Relaxed structures: ScInAl2O6

The amount of Si in ScInAl2O6 was varied, by putting it in place of one Al atom (site 1 of 2) in cells of 40 and 20 atoms. In each cell the atoms and the lattice relaxed.

Si substituting for Al (site 1 of 2) in ScInAl2O6 (R3), 12.5% Si, spin-polarized, relaxed in PBEsol (Quantum ESPRESSO):
{"group": "R3", "cell": {"a": 10.225, "c": 13.133}, "sites": [["Al", "3a", 0, 0, 0.6469], ["Al", "9b", 0.1671, 0.3366, 0.9792], ["Al", "9b", 0.1674, 0.335, 0.4831], ["In", "3a", 0, 0, 0.3872], ["In", "9b", 0.1667, 0.8323, 0.7064], ["O", "9b", 0.0305, 0.1715, 0.5734], ["O", "9b", 0.0323, 0.6715, 0.5769], ["O", "9b", 0.0324, 0.8704, 0.0837], ["O", "9b", 0.0385, 0.364, 0.0755], ["O", "9b", 0.1295, 0.6769, 0.0777], ["O", "9b", 0.1399, 0.4702, 0.5749], ["O", "9b", 0.1544, 0.0224, 0.2399], ["O", "9b", 0.1585, 0.1291, 0.7437], ["Sc", "3a", 0, 0, 0.866], ["Sc", "9b", 0.1656, 0.8312, 0.2001], ["Si", "3a", 0, 0, 0.156]]}

Si substituting for Al (site 1 of 2) in ScInAl2O6 (R3), 25% Si, relaxed in PBEsol (Quantum ESPRESSO):
20
Lattice="-5.1113 0 0 2.5557 -4.4266 0 0 2.951 8.6805" pbc="T T T"
In -2.556 -1.476 0.63
O -1.103 -3.978 1.066
O 1.441 -3.393 1.066
O -0.338 -1.483 1.066
Si 0 0 1.986
Sc 0 -2.951 2.64
O -2.049 -3.046 3.119
O 0.942 -1.129 3.119
O -1.449 -0.251 3.119
Al -2.556 -1.476 4.07
In 0 0 4.982
O 1.565 -2.6 5.303
O -1.086 -1.772 5.303
O -3.034 -0.055 5.303
Al -2.556 1.476 6.313
Sc -2.556 -1.476 6.939
O 0.559 -1.497 7.456
O -1.576 0.264 7.456
O -4.095 1.233 7.456
Al 0 0 8.415
